Monoclinic Ca6Al2O from first principles

The starting structure is a calculated one from the Alexandria database (agm005744531).

Method
Our DFT code relaxed the cell in PBEsol, with our DFT code's soft PAW datasets, plane waves to 420 eV, Gaussian smearing of 0.1 eV. That geometry also served for the hybrid HSE06 (our DFT code). A copy was also relaxed with the machine-learned potential MACE-MPA-0 and r2SCAN (GPAW).

Computing times, on virtual CPUs of a shared AMD EPYC server
Method | k-points | One run
PBEsol (our DFT code) | 5×5×5 | 31 s on 1 CPU
r2SCAN-L (VASP) | 5×5×5 | not given
r2SCAN (GPAW) | 5×5×5 | not given
HSE06 (our DFT code) | 5×5×5 | 53 s on 4 CPUs
HSE12s (our DFT code) | 5×5×5 | 63 s on 4 CPUs
MACE-MPA-0 | n/a | under 1 s on 1 CPU
One run is the wall time to compute the 9-atom cell from scratch, at fixed geometry with those k-points, plus any analysis of its bands, orbitals and charges, which differs between methods.

HSE06 tends to make a metal's bands too wide and its moments too large, so a GGA is often nearer to measurement. The density of states is a broadened average over interpolated bands, and can be 20% or more from the value at the Fermi level itself.

Structure
The crystal is monoclinic (C2/m). Its primitive cell in extended XYZ format, in Å:
9
Lattice="5.8379 -3.5354 -0.0997 5.8379 3.5354 -0.0997 -4.2356 0 5.7266" pbc="T T T"
O 0 0 0
Al -0.242 0 4.221
Al 7.682 0 1.306
Ca 1.675 0 1.6
Ca 5.765 0 3.927
Ca 2.786 -1.836 4.384
Ca 4.654 1.836 1.143
Ca 4.654 -1.836 1.143
Ca 2.786 1.836 4.384

Stability
At 0 K, PBEsol finds an imaginary vibration in a supercell of 72 atoms, which may only come from too few k-points.

Properties
Property | Method and value
Formation energy (eV/atom) | PBEsol gives −0.753, MACE-MPA-0 gives −0.761, r2SCAN gives −0.793
Volume per atom (Å³) | PBEsol gives 25.93, MACE-MPA-0 gives 27.07, r2SCAN gives 26.89
Bulk modulus (GPa) | MACE-MPA-0 gives 33
Density of states at E_F (states/eV per atom) | PBEsol gives 0.84, HSE06 gives 0.64, r2SCAN gives 0.79
Highest phonon at Γ (cm⁻¹) | PBEsol gives 358, MACE-MPA-0 gives 266

It has no band gap in PBEsol, and the states at the Fermi level are mainly Al p and Ca d. It has none in HSE06 or HSE12s either.